Orthorhombic Ag2CdSnSe2Te2 from first principles

Ag2CdSnSe2Te2 was derived from Ag2CdSnSe2Te2 (Fmm2) by rearranging the Ag and Sn atoms into a pattern of space group Aem2.

r2SCAN: meta-GGA DFT (VASP), gave the structure
PBEsol: plane-wave DFT (VASP), relaxed for itself
PET-OMat-S: machine-learned potential, relaxed for itself

Computing times, on virtual CPUs of a shared Intel Xeon server
Method | k-points | One run
r2SCAN (VASP) | 5×5×4 | not given
r2SCAN (GPAW) | 5×5×4 | 24 min on 8 CPUs
PBEsol (VASP) | 5×5×4 | not given
OFR2 (VASP) | 5×5×4 | not given
PET-OMat-S | n/a | under 1 s on 1 CPU
One run is the wall time to compute the 16-atom cell from scratch, at fixed geometry with those k-points, plus any analysis of its bands, orbitals and charges, which differs between methods.

The density of states is a broadened average over interpolated bands, and can be 20% or more from the value at the Fermi level itself.

The crystal is orthorhombic (Aem2). Its primitive cell in fractional coordinates:
a, b, c = 7.654, 7.654, 8.905 Å; α, β, γ = 90°, 90°, 107.69°
Se 0.1181 0.8819 0.2568
Se 0.6082 0.3918 0.7454
Se 0.1082 0.8918 0.7546
Se 0.6181 0.3819 0.2432
Ag 0.7642 0.7358 0.25
Ag 0.2642 0.2358 0.25
Ag 0.2293 0.7707 0.5031
Ag 0.7293 0.2707 0.9969
Sn 0.2368 0.2632 0.75
Sn 0.7368 0.7632 0.75
Cd 0.7332 0.2668 0.4853
Cd 0.2332 0.7668 0.0147
Te 0.6088 0.8782 0.4902
Te 0.1088 0.3782 0.0098
Te 0.1218 0.3912 0.4902
Te 0.6218 0.8912 0.0098

At 0 K, PET-OMat-S finds no imaginary vibration at the zone centre. In r2SCAN another ordering, of space group C2, lies 71 meV/atom lower.

Property | r2SCAN | PBEsol | PET-OMat-S
Formation energy (eV/atom) | −0.264 | −0.162 | −0.230
Volume per atom (Å³) | 31.06 | 30.04 | 32.07
Bulk modulus (GPa) | n/a | n/a | 37
Density of states within 0.4 eV of E_F (states/eV per atom) | 0.26 | 0.29 | n/a

It has no band gap in r2SCAN, and the states at the Fermi level are mainly Se p, Ag d and Te p.